Relaxed structures: Sc4SiSe2S

The Si and S atoms of Sc4SiSe2S were arranged in different patterns on the sites that they share. All patterns used one cell of 16 atoms with 4 of these sites, and the atoms and the lattice relaxed.

Sc4SiSe2S (Fmmm), relaxed in r2SCAN:
{"group": "Fmmm", "cell": {"a": 7.629, "b": 7.636, "c": 10.861}, "sites": [["S", "4b", 0, 0, 0.5], ["Sc", "8e", 0.25, 0.25, 0], ["Sc", "8i", 0, 0, 0.2429], ["Se", "8f", 0.25, 0.25, 0.25], ["Si", "4a", 0, 0, 0]]}

Sc4SiSe2S (Fmmm), relaxed in PBEsol:
{"group": "Fmmm", "cell": {"a": 7.539, "b": 7.548, "c": 10.701}, "sites": [["S", "4b", 0, 0, 0.5], ["Sc", "8e", 0.25, 0.25, 0], ["Sc", "8i", 0, 0, 0.2465], ["Se", "8f", 0.25, 0.25, 0.25], ["Si", "4a", 0, 0, 0]]}

Sc4SiSe2S (Cmmm), relaxed in r2SCAN:
{"group": "Cmmm", "cell": {"a": 7.678, "b": 10.835, "c": 3.814}, "sites": [["S", "2b", 0, 0.5, 0], ["Sc", "4h", 0.2444, 0, 0.5], ["Sc", "4i", 0, 0.2441, 0], ["Se", "4f", 0.25, 0.25, 0.5], ["Si", "2a", 0, 0, 0]]}

Sc4SiSe2S (Cmmm), relaxed in PBEsol:
{"group": "Cmmm", "cell": {"a": 7.576, "b": 10.69, "c": 3.767}, "sites": [["S", "2b", 0, 0.5, 0], ["Sc", "4h", 0.2482, 0, 0.5], ["Sc", "4i", 0, 0.2469, 0], ["Se", "4f", 0.25, 0.25, 0.5], ["Si", "2a", 0, 0, 0]]}

Sc4SiSe2S (Pmmm), relaxed in r2SCAN:
{"group": "Pmmm", "cell": {"a": 3.813, "b": 5.393, "c": 7.698}, "sites": [["S", "1c", 0, 0, 0.5], ["Sc", "1e", 0, 0.5, 0], ["Sc", "1g", 0, 0.5, 0.5], ["Sc", "2s", 0.5, 0, 0.2433], ["Se", "2t", 0.5, 0.5, 0.2541], ["Si", "1a", 0, 0, 0]]}

Sc4SiSe2S (Pmmm), relaxed in PBEsol:
{"group": "Pmmm", "cell": {"a": 3.758, "b": 5.331, "c": 7.6}, "sites": [["S", "1c", 0, 0, 0.5], ["Sc", "1e", 0, 0.5, 0], ["Sc", "1g", 0, 0.5, 0.5], ["Sc", "2s", 0.5, 0, 0.2482], ["Se", "2t", 0.5, 0.5, 0.2527], ["Si", "1a", 0, 0, 0]]}
